Relaxed structures: Pb5S2Se3

Films of Pb5S2Se3 with (100) faces were cut to different thicknesses. Each has the bulk's composition, and bare surfaces. Indices refer to the conventional cell of the ordered crystal (I4/mmm). On the cubic axes of the simpler crystal in which S and Se aren't told apart, (100) is of the type {110}. The in-plane lattice was held at the bulk's, and all atoms relaxed.

The (100) surface of Pb5S2Se3 (I4/mmm), 4.3 Å film, relaxed in PBEsol (VASP):
20
Lattice="30.1042 0 0 0 4.2633 0 0 0 15.1317" pbc="T T F"
Pb 8.875 2.132 6.415
Se 11.963 2.132 6.446
Pb 15.052 2.132 6.359
Se 18.141 2.132 6.446
Pb 21.229 2.132 6.415
Se 0 2.132 6.943
Pb 3.088 2.132 6.854
Pb 27.016 2.132 6.854
S 6.03 2.132 7.053
S 24.074 2.132 7.053
S 9.022 0 8.079
S 21.083 0 8.079
Se 15.052 0 8.188
Pb 11.964 0 8.277
Pb 18.141 0 8.277
Se 3.089 0 8.686
Pb 6.177 0 8.716
Pb 23.927 0 8.716
Se 27.015 0 8.686
Pb 0 0 8.773

The (100) surface of Pb5S2Se3 (I4/mmm), 6.4 Å film, relaxed in PBEsol (VASP):
30
Lattice="30.1042 0 0 0 4.2633 0 0 0 17.2634" pbc="T T F"
Se 0 2.132 6.505
Pb 2.908 2.132 6.581
Se 12.093 2.132 6.606
Pb 15.052 2.132 6.577
Se 18.011 2.132 6.606
Pb 27.197 2.132 6.581
S 6.1 2.132 6.667
Pb 8.736 2.132 6.695
Pb 21.368 2.132 6.695
S 24.004 2.132 6.667
Pb 0 0 8.632
Se 2.984 0 8.632
Pb 6.002 0 8.632
S 8.946 0 8.632
Pb 11.996 0 8.632
Se 15.052 0 8.632
Pb 18.108 0 8.632
S 21.158 0 8.632
Pb 24.102 0 8.632
Se 27.12 0 8.632
S 6.1 2.132 10.597
Pb 8.736 2.132 10.569
Pb 21.368 2.132 10.569
S 24.004 2.132 10.597
Pb 2.908 2.132 10.682
Se 12.093 2.132 10.657
Pb 15.052 2.132 10.687
Se 18.011 2.132 10.657
Pb 27.197 2.132 10.682
Se 0 2.132 10.759

The (100) surface of Pb5S2Se3 (I4/mmm), 8.5 Å film, relaxed in PBEsol (VASP):
40
Lattice="30.1042 0 0 0 4.2633 0 0 0 19.3951" pbc="T T F"
Se 11.968 2.132 6.279
Pb 15.052 2.132 6.334
Se 18.136 2.132 6.279
Pb 8.893 2.132 6.475
Pb 21.211 2.132 6.475
Se 0 2.132 6.729
Pb 3.085 2.132 6.779
Pb 27.019 2.132 6.779
S 6.008 2.132 6.931
S 24.096 2.132 6.931
S 9.034 0 8.185
Pb 11.98 0 8.168
Se 15.052 0 8.203
Pb 18.124 0 8.168
S 21.07 0 8.185
Pb 0 0 8.615
Se 3.065 0 8.652
Pb 6.107 0 8.66
Pb 23.998 0 8.66
Se 27.04 0 8.652
Pb 8.945 2.132 10.735
Se 11.987 2.132 10.743
Se 18.117 2.132 10.743
Pb 21.159 2.132 10.735
Pb 15.052 2.132 10.78
Se 0 2.132 11.192
Pb 3.072 2.132 11.227
S 6.018 2.132 11.21
S 24.087 2.132 11.21
Pb 27.032 2.132 11.227
S 9.044 0 12.464
S 21.06 0 12.464
Pb 11.967 0 12.616
Pb 18.137 0 12.616
Se 15.052 0 12.667
Pb 6.159 0 12.92
Pb 23.945 0 12.92
Pb 0 0 13.061
Se 3.084 0 13.116
Se 27.02 0 13.116
